Relaxed structures: Ti2Ge

In Ti2Ge, a fraction x of the Ge atoms was replaced by Pb. Every composition used one cell of 12 atoms with 4 of these sites, and the atoms and the lattice relaxed.

Ti8PbGe3 (Imm2), relaxed in PBEsol:
{"group": "Imm2", "cell": {"a": 4.532, "b": 10.788, "c": 7.875}, "sites": [["Ge", "2a", 0, 0, 0.6716], ["Ge", "4d", 0, 0.2495, 0.3335], ["Pb", "2b", 0, 0.5, 0.6639], ["Ti", "2a", 0, 0, 0.3495], ["Ti", "2b", 0, 0.5, 0.3212], ["Ti", "4d", 0, 0.1279, 0.995], ["Ti", "4d", 0, 0.2384, 0.6663], ["Ti", "4d", 0, 0.3728, 0.0022]]}

Ti4PbGe (P-6m2), relaxed in r2SCAN:
{"group": "P-6m2", "cell": {"a": 4.656, "c": 5.534}, "sites": [["Ge", "1b", 0, 0, 0.5], ["Pb", "1c", "1/3", "2/3", 0], ["Ti", "1a", 0, 0, 0], ["Ti", "1d", "1/3", "2/3", 0.5], ["Ti", "2i", "2/3", "1/3", 0.259]]}

Ti4PbGe (started in P-6m2), relaxed in PBEsol:
{"group": "Amm2", "cell": {"a": 5.486, "b": 4.62, "c": 8.002}, "sites": [["Ge", "2a", 0, 0, 0.3334], ["Pb", "2b", 0.5, 0, 0.6666], ["Ti", "2a", 0, 0, 0.6667], ["Ti", "2b", 0.5, 0, 0.3333], ["Ti", "4c", 0.2406, 0, 0]]}

Ti8Pb3Ge (Imm2), relaxed in PBEsol:
{"group": "Imm2", "cell": {"a": 4.685, "b": 11.164, "c": 8.128}, "sites": [["Ge", "2a", 0, 0, 0.3258], ["Pb", "2b", 0, 0.5, 0.3357], ["Pb", "4d", 0, 0.2486, 0.6677], ["Ti", "2a", 0, 0, 0.6451], ["Ti", "2b", 0, 0.5, 0.6799], ["Ti", "4d", 0, 0.1225, 0.0064], ["Ti", "4d", 0, 0.2315, 0.3344], ["Ti", "4d", 0, 0.3773, 0.9983]]}

Ti2Pb (Cmcm), relaxed in r2SCAN:
{"group": "Cmcm", "cell": {"a": 4.806, "b": 8.323, "c": 5.69}, "sites": [["Pb", "4c", 0, 0.3334, 0.25], ["Ti", "4a", 0, 0, 0], ["Ti", "4c", 0, 0.3333, 0.75]]}

Ti2Pb (Cmcm), relaxed in PBEsol:
{"group": "Cmcm", "cell": {"a": 4.768, "b": 8.258, "c": 5.64}, "sites": [["Pb", "4c", 0, 0.3334, 0.25], ["Ti", "4a", 0, 0, 0], ["Ti", "4c", 0, 0.3333, 0.75]]}
